Li2InGaO4 (P-6m2)

This crystal was modelled from Cu2InGaO4 (P-6m2; itself made from CuInO2 by substitution) by replacing Cu by Li.

PBE: plane-wave DFT (our DFT code), gave the structure
HSE03: hybrid DFT (our DFT code), at the PBE geometry
MACE-MPA-0: machine-learned potential, relaxed for itself
r2SCAN: meta-GGA DFT (VASP), at the PBE geometry

Computing times, on virtual CPUs of a shared Intel Xeon (Granite Rapids) server
Method | k-points | One run
PBE (our DFT code) | 9×9×1 | 57 s on 1 CPU
r2SCAN (VASP) | 9×9×1 | not given
HSE03 (our DFT code) | 5×5×1 | 84 s on 1 CPU
MACE-MPA-0 | n/a | under 1 s on 1 CPU
One run is the wall time to compute the 16-atom cell from scratch, at fixed geometry with those k-points, plus any analysis of its bands, orbitals and charges, which differs between methods.

A machine-learned potential finds that this structure, once disturbed, distorts and gains at least 103 meV per atom.

The crystal is hexagonal (P-6m2). Its primitive cell in POSCAR format:
Li2InGaO4
1.0
0 -2.7544 -1.5903
0 2.7544 -1.5903
22.8921 0 0
O Li Ga In
8 4 2 2
Direct
0.6667 0.3333 0.6806
0.3333 0.6667 0.9223
0.6667 0.3333 0.8355
0.3333 0.6667 0.0777
0.6667 0.3333 0.1645
0.3333 0.6667 0.4228
0.6667 0.3333 0.3194
0.3333 0.6667 0.5772
0.3333 0.6667 0
0.6667 0.3333 0.7578
0.3333 0.6667 0.5
0.6667 0.3333 0.2422
0 0 0.8789
0 0 0.1211
0 0 0.6289
0 0 0.3711

In has 6 O at 2.18 Å; Ga has 6 O at 2.09 Å.

At 0 K, PBE finds it unstable, with imaginary vibration at the zone centre (down to 148i cm⁻¹).

Band gap (eV): PBE gives 2.03, HSE03 gives 3.24, r2SCAN gives 2.50
Formation energy (eV/atom): PBE gives −1.656, MACE-MPA-0 gives −1.787
Volume per atom (Å³): PBE gives 12.53, MACE-MPA-0 gives 12.63
Harmonic-mean electron mass (m_e): PBE gives 0.316
Harmonic-mean hole mass (m_e): PBE gives 1.45
Highest TO phonon at Γ (cm⁻¹): PBE gives 909, MACE-MPA-0 gives 852

In PBE the gap is direct; the valence edge is mainly O p.